Crystal record: MnFe5Co2 (Pmmm)

MnFe5Co2 was built from MnFe5Pd2 (Pmmm; itself made from Fe3Pd by substitution) by replacing Pd by Co.

The geometry is from r2SCAN (VASP, 500 eV cutoff) under symmetry constraints. Values from PBEsol (VASP), the machine-learned potential MACE-MPA-0 and vdW-DF2 (VASP) follow a separate relaxation.

Computing times, on virtual CPUs of a shared Intel Xeon server
Method | k-points | One run
r2SCAN (VASP) | 9×9×6 | 4.9 min on 16 CPUs
PBEsol (VASP) | 9×9×6 | 2.9 min on 8 CPUs
vdW-DF2 (VASP) | 9×9×6 | 3.3 min on 8 CPUs
MACE-MPA-0 | n/a | under 1 s on 1 CPU
One run is the wall time to compute the 8-atom cell from scratch, at fixed geometry with those k-points, plus any analysis of its bands, orbitals and charges, which differs between methods.

r2SCAN tends to overstate a metal's moments. The formation energy's elemental references include antiferromagnetic fcc Mn. vdW-DF2 is the second nonlocal van der Waals functional, made for molecules. The density of states is a broadened average over interpolated bands, and can be 20% or more from the value at the Fermi level itself. The spins were started parallel, and another order may lie lower.

The crystal is orthorhombic, Pmmm (No. 47), with a = 4.020 Å, b = 4.094 Å, c = 5.698 Å. Its sites are Mn 1d (1/2, 0, 1/2); Fe 1e (0, 1/2, 0), 2t (1/2, 1/2, 0.242), 1b (1/2, 0, 0), 1g (0, 1/2, 1/2); Co 2q (0, 0, 0.245).

Formation energy (eV/atom): r2SCAN gives −0.081, PBEsol gives 0.016, MACE-MPA-0 gives −0.002, vdW-DF2 gives −0.007
Spin moment per atom (μB): r2SCAN gives 2.52, PBEsol gives 2.12, vdW-DF2 gives 2.17
Volume per atom (Å³): r2SCAN gives 11.72, PBEsol gives 10.92, MACE-MPA-0 gives 11.67, vdW-DF2 gives 12.16
Bulk modulus (GPa): MACE-MPA-0 gives 186
Density of states at E_F (states/eV per atom): r2SCAN gives 0.60, PBEsol gives 0.85, vdW-DF2 gives 0.91

It has no band gap in r2SCAN, and the states at the Fermi level are mainly Fe d.

At 0 K, MACE-MPA-0 finds no imaginary vibration in a supercell of 64 atoms.